Relaxed structures from a DFT study of Ge on Mg's site in MgO (Fm-3m)

They can include metastable forms and reference structures, such as a clean host or a free molecule. Learned potentials proposed many of the starting structures, and made any amorphous part.

A periodic cell (GeMg38O39), relaxed in HSE06:
78
Lattice="-6.306 4.204 6.306 -6.306 -6.306 4.204 6.306 4.204 6.306" pbc="T T T"
O -2.094 -2.092 2.103
Mg -2.113 0.007 2.124
O 0.006 0.006 2.231
Ge -6.303 -6.299 4.209
Mg -4.181 -4.183 4.208
O -4.189 -2.087 4.206
Mg -2.096 -2.09 4.208
Mg -4.197 0.008 4.216
O -2.104 0.01 4.221
Mg 0.006 0.014 4.25
O -4.201 2.113 4.214
Mg -2.094 2.108 4.214
O 0.005 2.12 4.22
Mg 2.104 2.108 4.214
Mg -6.301 -4.184 6.326
O -4.201 -4.203 6.307
O -6.3 -2.093 6.316
Mg -4.198 -2.098 6.305
O -2.105 -2.1 6.303
Mg -6.3 -0.032 6.319
O -4.189 -0.003 6.316
Mg -2.097 0 6.314
O 0.006 0.009 6.309
O -6.3 1.984 6.313
Mg -4.182 2.094 6.313
O -2.085 2.097 6.315
Mg 0.006 2.106 6.313
O 2.098 2.098 6.316
O -8.391 -2.1 8.403
Mg -6.3 -2.096 8.411
O -4.209 -2.099 8.404
Mg -2.115 -2.096 8.398
Mg -8.398 0.002 8.414
O -6.3 -0.004 8.425
Mg -4.202 0.003 8.414
O -2.094 0.002 8.419
Mg 0.006 0.021 8.4
Mg -6.3 2.094 8.427
O -4.2 2.113 8.41
Mg -2.092 2.112 8.413
O 0.006 2.118 8.402
Mg 2.105 2.112 8.415
Mg -4.181 4.211 8.428
O -2.085 4.213 8.425
Mg 0.007 4.211 8.417
O 2.098 4.213 8.425
O -10.378 -2.096 10.516
Mg -8.361 -2.096 10.516
O -6.3 -2.096 10.517
Mg -4.239 -2.095 10.516
O -2.221 -2.095 10.516
O -8.391 0.017 10.512
Mg -6.3 0.009 10.515
O -4.209 0.017 10.512
Mg -2.114 0.023 10.514
O 0.006 0.129 10.515
O -6.299 2.105 10.519
Mg -4.197 2.115 10.514
O -2.104 2.119 10.511
Mg 0.007 2.147 10.509
O -4.189 4.214 10.525
Mg -2.097 4.213 10.522
O 0.006 4.208 10.512
O -2.093 6.319 10.521
Mg 0.006 6.298 10.502
Mg -8.399 0.005 12.614
O -6.3 -0.004 12.609
Mg -4.202 0.006 12.614
O -2.094 0.002 12.614
Mg -6.3 2.101 12.579
O -4.19 2.104 12.609
Mg -2.097 2.106 12.612
Mg -4.197 4.204 12.62
O -2.105 4.201 12.623
Mg -2.112 6.296 12.62
O -6.301 2.109 14.597
Mg -4.181 2.107 14.706
O -4.2 4.206 14.725

A periodic cell (GeMg38O39, charge +2), relaxed in DD-RSH-CAM:
78
Lattice="-6.306 4.204 6.306 -6.306 -6.306 4.204 6.306 4.204 6.306" pbc="T T T"
O 0.003 -0.003 1.906
O -2.094 -2.097 2.09
Mg -2.125 -0.002 2.122
Mg -4.176 -4.182 4.199
O -4.221 -2.111 4.202
Mg -2.105 -2.103 4.193
Mg -4.198 0.005 4.199
O -2.082 -0.004 4.192
O -4.21 2.107 4.206
Mg -2.103 2.1 4.198
O 0.001 2.077 4.193
Mg 2.105 2.1 4.198
Mg 0.002 0.001 4.262
Mg -6.306 -4.188 6.326
O -4.21 -4.213 6.294
O -6.305 -2.128 6.285
Mg -4.199 -2.11 6.302
O -2.083 -2.102 6.309
Mg -6.303 -0.064 6.305
O -4.219 0.005 6.299
Mg -2.104 -0.002 6.308
O 0.002 -0.018 6.325
Mg -4.177 2.075 6.301
O -2.11 2.116 6.302
Mg 0.001 2.1 6.307
O 2.112 2.116 6.303
O -6.304 2.29 6.302
O -4.397 4.202 6.302
Mg -2.043 4.202 6.302
Mg 2.037 4.202 6.302
O 4.388 4.201 6.302
O -8.414 -2.105 8.42
Mg -6.303 -2.109 8.402
O -4.192 -2.104 8.42
Mg -2.124 -2.104 8.38
Mg -8.411 -0.001 8.404
O -6.308 0.005 8.381
Mg -4.204 0 8.403
O -2.097 -0.008 8.41
Mg -0.001 0.021 8.386
Mg -6.304 2.075 8.423
O -4.208 2.108 8.395
Mg -2.102 2.099 8.404
O 0.002 2.093 8.427
Mg 2.106 2.099 8.404
Mg -4.177 4.203 8.429
O -2.11 4.203 8.388
Mg 0.001 4.207 8.405
O 2.112 4.203 8.388
O -6.309 -2.103 10.506
Ge -0.006 -2.102 10.502
O 0.004 -0.19 10.507
O -8.414 -0.018 10.505
Mg -6.303 0 10.501
O -4.191 -0.018 10.504
Mg -2.123 0.022 10.505
O -6.306 2.117 10.481
Mg -4.2 2.1 10.498
O -2.084 2.093 10.508
Mg 0.001 2.164 10.503
O -4.219 4.2 10.5
Mg -2.104 4.209 10.506
O 0.002 4.227 10.523
O -2.096 6.311 10.513
Mg 0 6.286 10.482
Mg -6.304 2.097 12.544
Mg -8.41 -0.002 12.609
O -6.306 0.021 12.615
Mg -4.201 -0.002 12.608
O -2.096 -0.01 12.6
O -4.22 2.102 12.614
Mg -2.104 2.093 12.608
Mg -4.197 4.202 12.615
O -2.082 4.209 12.605
Mg -2.126 6.28 12.607
Mg -4.176 2.1 14.685
O -4.211 4.195 14.717
O -6.302 2.099 14.896

A periodic cell (GeMg38O39, charge +1, net moment 1 μB), relaxed in DD-RSH-CAM:
78
Lattice="-6.306 4.204 6.306 -6.306 -6.306 4.204 6.306 4.204 6.306" pbc="T T T"
O -2.096 -2.099 2.093
Mg -2.128 -0.001 2.123
O 0.001 -0.003 2.079
Mg -4.175 -4.18 4.199
O -4.206 -2.104 4.199
Mg -2.102 -2.102 4.2
Mg -4.203 -0.003 4.202
O -2.098 -0.001 4.199
Mg 0.001 0.001 4.231
O -4.207 2.104 4.205
Mg -2.099 2.1 4.202
O 0.001 2.096 4.2
Mg 2.101 2.1 4.202
Mg -6.305 -4.183 6.328
O -4.207 -4.21 6.297
O -6.305 -2.112 6.298
Mg -4.203 -2.103 6.299
O -2.099 -2.104 6.302
Mg -6.305 -0.033 6.304
O -4.206 -0.001 6.302
Mg -2.101 -0.004 6.301
O 0.001 -0.006 6.309
O -6.305 2.117 6.301
Mg -4.176 2.075 6.302
O -2.101 2.102 6.304
Mg 0.001 2.102 6.301
O 2.103 2.102 6.303
O -8.406 -2.106 8.406
Mg -6.304 -2.103 8.406
O -4.203 -2.106 8.406
Mg -2.128 -2.105 8.378
Mg -8.406 -0.004 8.404
O -6.306 -0.002 8.399
Mg -4.205 -0.004 8.404
O -2.097 -0.007 8.408
Mg 0 0.025 8.38
Mg -6.304 2.073 8.427
O -4.207 2.105 8.399
Mg -2.099 2.102 8.403
O 0.002 2.1 8.408
Mg 2.102 2.102 8.403
Mg -4.176 4.203 8.429
O -2.101 4.204 8.401
Mg 0.001 4.201 8.402
O 2.103 4.204 8.401
O -10.528 -2.104 10.506
Mg -8.376 -2.104 10.506
O -6.305 -2.104 10.506
Mg -4.234 -2.104 10.506
O -2.082 -2.104 10.506
O -8.406 -0.004 10.504
Mg -6.304 -0.004 10.506
O -4.203 -0.004 10.504
Mg -2.128 0.024 10.505
O 0.002 -0.019 10.507
O -6.306 2.104 10.498
Mg -4.203 2.102 10.506
O -2.099 2.1 10.505
Mg 0 2.132 10.503
O -4.205 4.202 10.505
Mg -2.101 4.202 10.508
O 0.001 4.21 10.509
O -2.097 6.309 10.511
Mg 0.001 6.282 10.479
Mg -8.406 -0.002 12.605
O -6.305 0.002 12.607
Mg -4.205 -0.002 12.605
O -2.097 -0.006 12.603
Mg -6.305 2.097 12.576
O -4.206 2.1 12.608
Mg -2.101 2.101 12.605
Mg -4.203 4.2 12.607
O -2.098 4.203 12.608
Mg -2.128 6.278 12.608
O -6.305 2.102 14.728
Mg -4.175 2.099 14.684
O -4.208 4.197 14.714
Ge -6.305 2.1 16.812

A periodic cell (GeMg38O39), relaxed in DD-RSH-CAM:
78
Lattice="-6.306 4.204 6.306 -6.306 -6.306 4.204 6.306 4.204 6.306" pbc="T T T"
O -2.094 -2.091 2.105
Mg -2.119 0.009 2.129
O 0.005 0.008 2.231
Ge -6.302 -6.298 4.209
Mg -4.175 -4.178 4.207
O -4.187 -2.086 4.205
Mg -2.096 -2.089 4.211
Mg -4.198 0.006 4.216
O -2.107 0.011 4.22
Mg 0.006 0.014 4.244
O -4.2 2.112 4.215
Mg -2.091 2.109 4.215
O 0.006 2.122 4.219
Mg 2.103 2.108 4.215
Mg -6.3 -4.177 6.331
O -4.2 -4.201 6.307
O -6.3 -2.089 6.318
Mg -4.198 -2.095 6.305
O -2.107 -2.1 6.302
Mg -6.3 -0.028 6.32
O -4.187 -0.004 6.317
Mg -2.096 0 6.311
O 0.006 0.011 6.304
O -6.3 1.983 6.314
Mg -4.176 2.088 6.315
O -2.084 2.096 6.316
Mg 0.006 2.107 6.311
O 2.096 2.096 6.316
O -8.39 -2.099 8.402
Mg -6.3 -2.094 8.412
O -4.21 -2.1 8.402
Mg -2.12 -2.098 8.393
Mg -8.397 0.001 8.415
O -6.3 -0.003 8.428
Mg -4.203 0.001 8.414
O -2.094 0.002 8.417
Mg 0.006 0.026 8.393
Mg -6.3 2.09 8.434
O -4.2 2.113 8.411
Mg -2.091 2.113 8.413
O 0.006 2.117 8.4
Mg 2.104 2.113 8.414
Mg -4.175 4.213 8.434
O -2.084 4.214 8.426
Mg 0.006 4.209 8.416
O 2.096 4.214 8.426
O -10.377 -2.095 10.516
Mg -8.365 -2.096 10.516
O -6.3 -2.096 10.516
Mg -4.235 -2.096 10.516
O -2.22 -2.095 10.516
O -8.389 0.019 10.513
Mg -6.3 0.008 10.518
O -4.21 0.019 10.512
Mg -2.12 0.028 10.513
O 0.005 0.129 10.514
O -6.3 2.104 10.524
Mg -4.198 2.115 10.517
O -2.107 2.118 10.511
Mg 0.006 2.142 10.508
O -4.187 4.215 10.525
Mg -2.096 4.21 10.522
O 0.006 4.203 10.51
O -2.094 6.316 10.521
Mg 0.006 6.291 10.498
Mg -8.397 0.006 12.613
O -6.3 -0.008 12.609
Mg -4.203 0.006 12.613
O -2.094 0.003 12.614
Mg -6.3 2.1 12.584
O -4.187 2.104 12.609
Mg -2.096 2.109 12.612
Mg -4.198 4.203 12.617
O -2.107 4.2 12.623
Mg -2.119 6.291 12.621
O -6.301 2.108 14.598
Mg -4.175 2.106 14.7
O -4.2 4.206 14.723
